Relaxed structures: BaNi3Zn2

The amount of Ga in BaNi3Zn2 was varied, by putting it in place of one Zn atom in cells of 36, 18 and 12 atoms. In each cell the atoms and the lattice relaxed.

BaNi3Zn2 (P6/mmm), relaxed in WC (Quantum ESPRESSO):
{"group": "P6/mmm", "cell": {"a": 5.358, "c": 3.82}, "sites": [["Ba", "1a", 0, 0, 0], ["Ni", "3g", 0, 0.5, 0.5], ["Zn", "2c", "1/3", "2/3", 0]]}

BaNi3Zn2 (P6/mmm), relaxed in HSE06 (our DFT code):
{"group": "P6/mmm", "cell": {"a": 5.48, "c": 3.808}, "sites": [["Ba", "1a", 0, 0, 0], ["Ni", "3g", 0, 0.5, 0.5], ["Zn", "2c", "1/3", "2/3", 0]]}

Ga substituting for Zn in BaNi3Zn2 (P6/mmm), 8.33% Ga, relaxed in r2SCAN (our DFT code):
{"group": "R32", "cell": {"a": 9.409, "c": 22.827}, "sites": [["Ba", "9d", 0, 0.6669, 0], ["Ba", "9e", 0, 0.6636, 0.5], ["Ga", "3b", 0, 0, 0.5], ["Ni", "18f", 0.0001, 0.1669, 0.4177], ["Ni", "18f", 0.0006, 0.167, 0.0831], ["Ni", "18f", 0.0007, 0.1663, 0.2501], ["Zn", "3a", 0, 0, 0], ["Zn", "6c", 0, 0, 0.1665], ["Zn", "6c", 0, 0, 0.3339], ["Zn", "9d", 0, 0.3344, 0], ["Zn", "9e", 0, 0.3332, 0.5]]}

Ga substituting for Zn in BaNi3Zn2 (P6/mmm), 8.33% Ga, relaxed in PBEsol (our DFT code):
{"group": "R32", "cell": {"a": 9.289, "c": 22.803}, "sites": [["Ba", "9d", 0, 0.6637, 0], ["Ba", "9e", 0, 0.6669, 0.5], ["Ga", "3a", 0, 0, 0], ["Ni", "18f", 0.0001, 0.167, 0.9176], ["Ni", "18f", 0.0005, 0.1669, 0.5832], ["Ni", "18f", 0.0006, 0.1665, 0.7501], ["Zn", "3b", 0, 0, 0.5], ["Zn", "6c", 0, 0, 0.1662], ["Zn", "6c", 0, 0, 0.3334], ["Zn", "9d", 0, 0.3333, 0], ["Zn", "9e", 0, 0.3342, 0.5]]}

Ga substituting for Zn in BaNi3Zn2 (P6/mmm), 8.33% Ga, relaxed in r2SCAN+rVV10 (our DFT code):
{"group": "R32", "cell": {"a": 9.351, "c": 22.752}, "sites": [["Ba", "9d", 0, 0.6669, 0], ["Ba", "9e", 0, 0.6635, 0.5], ["Ga", "3b", 0, 0, 0.5], ["Ni", "18f", 0.0001, 0.1669, 0.4176], ["Ni", "18f", 0.0006, 0.167, 0.0832], ["Ni", "18f", 0.0007, 0.1664, 0.2501], ["Zn", "3a", 0, 0, 0], ["Zn", "6c", 0, 0, 0.1665], ["Zn", "6c", 0, 0, 0.3339], ["Zn", "9d", 0, 0.3344, 0], ["Zn", "9e", 0, 0.3332, 0.5]]}

Ga substituting for Zn in BaNi3Zn2 (P6/mmm), 8.33% Ga, relaxed in HSE06 (our DFT code):
{"group": "R32", "cell": {"a": 9.478, "c": 22.866}, "sites": [["Ba", "9d", 0, 0.6672, 0], ["Ba", "9e", 0, 0.6638, 0.5], ["Ga", "3b", 0, 0, 0.5], ["Ni", "18f", 0.0001, 0.1662, 0.418], ["Ni", "18f", 0.0006, 0.1672, 0.0831], ["Ni", "18f", 0.0007, 0.1663, 0.25], ["Zn", "3a", 0, 0, 0], ["Zn", "6c", 0, 0, 0.1664], ["Zn", "6c", 0, 0, 0.3339], ["Zn", "9d", 0, 0.3352, 0], ["Zn", "9e", 0, 0.3331, 0.5]]}

Ga substituting for Zn in BaNi3Zn2 (P6/mmm), 16.7% Ga, relaxed in r2SCAN (our DFT code):
{"group": "R32", "cell": {"a": 9.413, "c": 11.414}, "sites": [["Ba", "9d", 0, 0.6638, 0], ["Ga", "3a", 0, 0, 0], ["Ni", "9e", 0, 0.1654, 0.5], ["Ni", "18f", 0.0005, 0.1671, 0.8356], ["Zn", "6c", 0, 0, 0.332], ["Zn", "9d", 0, 0.3341, 0]]}

Ga substituting for Zn in BaNi3Zn2 (P6/mmm), 16.7% Ga, relaxed in PBEsol (our DFT code):
{"group": "R32", "cell": {"a": 9.292, "c": 11.405}, "sites": [["Ba", "9e", 0, 0.6639, 0.5], ["Ga", "3b", 0, 0, 0.5], ["Ni", "9d", 0, 0.1658, 0], ["Ni", "18f", 0.0004, 0.167, 0.3354], ["Zn", "6c", 0, 0, 0.1677], ["Zn", "9e", 0, 0.334, 0.5]]}

Ga substituting for Zn in BaNi3Zn2 (P6/mmm), 16.7% Ga, relaxed in r2SCAN+rVV10 (our DFT code):
{"group": "R32", "cell": {"a": 9.358, "c": 11.374}, "sites": [["Ba", "9e", 0, 0.6637, 0.5], ["Ga", "3b", 0, 0, 0.5], ["Ni", "9d", 0, 0.1656, 0], ["Ni", "18f", 0.0005, 0.1672, 0.3355], ["Zn", "6c", 0, 0, 0.1679], ["Zn", "9e", 0, 0.334, 0.5]]}

Ga substituting for Zn in BaNi3Zn2 (P6/mmm), 16.7% Ga, relaxed in HSE06 (our DFT code):
{"group": "R32", "cell": {"a": 9.484, "c": 11.421}, "sites": [["Ba", "9d", 0, 0.6643, 0], ["Ga", "3a", 0, 0, 0], ["Ni", "9e", 0, 0.1653, 0.5], ["Ni", "18f", 0.0006, 0.1665, 0.8364], ["Zn", "6c", 0, 0, 0.3319], ["Zn", "9d", 0, 0.3347, 0]]}

Ga substituting for Zn in BaNi3Zn2 (P6/mmm), 25% Ga, relaxed in r2SCAN (our DFT code):
12
Lattice="5.4551 0 0 -2.7275 4.7242 0 0 0 7.5718" pbc="T T T"
Ba 0 0 0
Zn 2.728 1.575 0
Ga 0 3.149 0
Ni -1.36 2.364 1.876
Ni 1.36 2.364 1.876
Ni 0 4.72 1.876
Ba 0 0 3.786
Zn 2.728 1.575 3.786
Zn 0 3.149 3.786
Ni -1.36 2.364 5.696
Ni 1.36 2.364 5.696
Ni 0 4.72 5.696

Ga substituting for Zn in BaNi3Zn2 (P6/mmm), 25% Ga, relaxed in PBEsol (our DFT code):
12
Lattice="5.382 0 0 -2.691 4.6609 0 0 0 7.5713" pbc="T T T"
Ba 0 0 0
Zn 2.691 1.554 0
Ga 0 3.107 0
Ni -1.344 2.331 1.878
Ni 1.344 2.331 1.878
Ni 0 4.659 1.878
Ba 0 0 3.786
Zn 2.691 1.554 3.786
Zn 0 3.107 3.786
Ni -1.344 2.331 5.694
Ni 1.344 2.331 5.694
Ni 0 4.659 5.694

Ga substituting for Zn in BaNi3Zn2 (P6/mmm), 25% Ga, relaxed in WC (Quantum ESPRESSO):
12
Lattice="5.3969 0 0 -2.6985 4.6739 0 0 0 7.5692" pbc="T T T"
Ba 0 0 0
Zn 2.698 1.558 0
Ga 0 3.116 0
Ni -1.348 2.338 1.877
Ni 1.348 2.338 1.877
Ni 0 4.672 1.877
Ba 0 0 3.785
Zn 2.698 1.558 3.785
Zn 0 3.116 3.785
Ni -1.348 2.338 5.692
Ni 1.348 2.338 5.692
Ni 0 4.672 5.692

Ga substituting for Zn in BaNi3Zn2 (P6/mmm), 25% Ga, relaxed in r2SCAN+rVV10 (our DFT code):
12
Lattice="5.422 0 0 -2.711 4.6955 0 0 0 7.5486" pbc="T T T"
Ba 0 0 0
Zn 2.711 1.565 0
Ga 0 3.13 0
Ni -1.353 2.349 1.871
Ni 1.353 2.349 1.871
Ni 0 4.693 1.871
Ba 0 0 3.774
Zn 2.711 1.565 3.774
Zn 0 3.13 3.774
Ni -1.353 2.349 5.677
Ni 1.353 2.349 5.677
Ni 0 4.693 5.677

Ga substituting for Zn in BaNi3Zn2 (P6/mmm), 25% Ga, relaxed in HSE06 (our DFT code):
12
Lattice="5.4883 0 0 -2.7441 4.753 0 0 0 7.5902" pbc="T T T"
Ba 0 0 0
Zn 2.744 1.584 0
Ga 0 3.169 0
Ni -1.363 2.381 1.872
Ni 1.363 2.381 1.872
Ni 0 4.743 1.872
Ba 0 0 3.795
Zn 2.744 1.584 3.795
Zn 0 3.169 3.795
Ni -1.363 2.381 5.718
Ni 1.363 2.381 5.718
Ni 0 4.743 5.718
